Relaxed structures: TaSnSe4

Sheets with different numbers of (100) layers were taken from layered TaSnSe4, stacked as in the bulk. Indices refer to the conventional cell of the ordered crystal (P2/m). On the hexagonal axes of the simpler crystal in which Sn and Ta aren't told apart, (100) is of the type {0001}. Each sheet stands free in vacuum, and its atoms and in-plane lattice relaxed.

A sheet of TaSnSe4 (P2/m), 4 layers, relaxed in PBE+D3(BJ):
24
Lattice="6.7714 0 0 0 3.6279 0 0 0 33.8821" pbc="T T F"
Se 1.998 0 6.462
Se 5.745 1.814 6.508
Sn 3.386 1.814 7.932
Ta 6.728 0 8.147
Se 4.651 0 9.604
Se 1.081 1.814 9.608
Se 2.182 0 12.414
Se 5.84 1.814 12.43
Ta 0.122 0 13.985
Sn 3.515 1.814 13.977
Se 1.183 1.814 15.526
Se 4.841 0 15.553
Se 2.337 0 18.329
Se 5.994 1.814 18.356
Ta 0.284 0 19.897
Sn 3.662 1.814 19.905
Se 4.996 0 21.468
Se 1.337 1.814 21.452
Se 2.526 0 24.278
Se 6.097 1.814 24.274
Ta 0.45 0 25.735
Sn 3.791 1.814 25.95
Se 5.18 0 27.42
Se 1.432 1.814 27.374
